Relaxed structures: Ta3WO6

In Ta3WO6, every O atom was replaced by S or Se. Each began in the structure of Ta3WO6, and the atoms and the lattice relaxed within its symmetry.

Ta3WO6 (R3), relaxed in PBEsol (VASP):
{"group": "R3", "cell": {"a": 4.803, "c": 16.753}, "sites": [["O", "9b", 0.0061, 0.3347, 0.9176], ["O", "9b", 0.0074, 0.6671, 0.4161], ["Ta", "3a", 0, 0, 0.1633], ["Ta", "3a", 0, 0, 0.3367], ["Ta", "3a", 0, 0, 0.6631], ["W", "3a", 0, 0, 0.836]]}
